Relaxed structures: NbWV2O8

A uniaxial stress strained NbWV2O8 along [100]. Positive strain is tensile. Indices refer to the conventional cell of the ordered crystal (P2/m). The atoms and the rest of the lattice relaxed, so that the only stress is the imposed one.

NbWV2O8 (P2/m), -1.5% uniaxial strain along [100], spin-polarized, relaxed in PBE (VASP):
{"group": "P2/m", "cell": {"a": 4.677, "b": 2.942, "c": 9.577, "beta": 91.26}, "sites": [["Nb", "1a", 0, 0, 0], ["O", "2m", 0.2863, 0, 0.6483], ["O", "2m", 0.3022, 0, 0.1528], ["O", "2n", 0.2039, 0.5, 0.8996], ["O", "2n", 0.2138, 0.5, 0.4001], ["V", "2n", 0.499, 0.5, 0.2498], ["W", "1c", 0, 0, 0.5]]}

NbWV2O8 (P2/m), -0.75% uniaxial strain along [100], spin-polarized, relaxed in PBE (VASP):
{"group": "P2/m", "cell": {"a": 4.712, "b": 2.938, "c": 9.535, "beta": 91.28}, "sites": [["Nb", "1a", 0, 0, 0], ["O", "2m", 0.2878, 0, 0.6475], ["O", "2m", 0.3042, 0, 0.1518], ["O", "2n", 0.2017, 0.5, 0.8985], ["O", "2n", 0.2115, 0.5, 0.399], ["V", "2n", 0.4991, 0.5, 0.2497], ["W", "1c", 0, 0, 0.5]]}

NbWV2O8 (P2/m), +0.75% uniaxial strain along [100], spin-polarized, relaxed in PBE (VASP):
{"group": "P2/m", "cell": {"a": 4.784, "b": 2.931, "c": 9.451, "beta": 91.33}, "sites": [["Nb", "1a", 0, 0, 0], ["O", "2m", 0.2905, 0, 0.6458], ["O", "2m", 0.3077, 0, 0.1498], ["O", "2n", 0.1976, 0.5, 0.8963], ["O", "2n", 0.2072, 0.5, 0.3967], ["V", "2n", 0.4993, 0.5, 0.2496], ["W", "1c", 0, 0, 0.5]]}

NbWV2O8 (P2/m), +1.5% uniaxial strain along [100], spin-polarized, relaxed in PBE (VASP):
{"group": "P2/m", "cell": {"a": 4.819, "b": 2.927, "c": 9.409, "beta": 91.36}, "sites": [["Nb", "1a", 0, 0, 0], ["O", "2m", 0.2917, 0, 0.645], ["O", "2m", 0.3093, 0, 0.1489], ["O", "2n", 0.1958, 0.5, 0.8953], ["O", "2n", 0.2052, 0.5, 0.3956], ["V", "2n", 0.4993, 0.5, 0.2496], ["W", "1c", 0, 0, 0.5]]}

NbWV2O8 (P2/m), +1.5% uniaxial strain along [100], other dimensions held, spin-polarized, relaxed in PBE (VASP):
{"group": "P2/m", "cell": {"a": 4.819, "b": 2.934, "c": 9.494, "beta": 91.33}, "sites": [["Nb", "1a", 0, 0, 0], ["O", "2m", 0.2896, 0, 0.6454], ["O", "2m", 0.3077, 0, 0.1499], ["O", "2n", 0.1966, 0.5, 0.8968], ["O", "2n", 0.2062, 0.5, 0.397], ["V", "2n", 0.499, 0.5, 0.2497], ["W", "1c", 0, 0, 0.5]]}
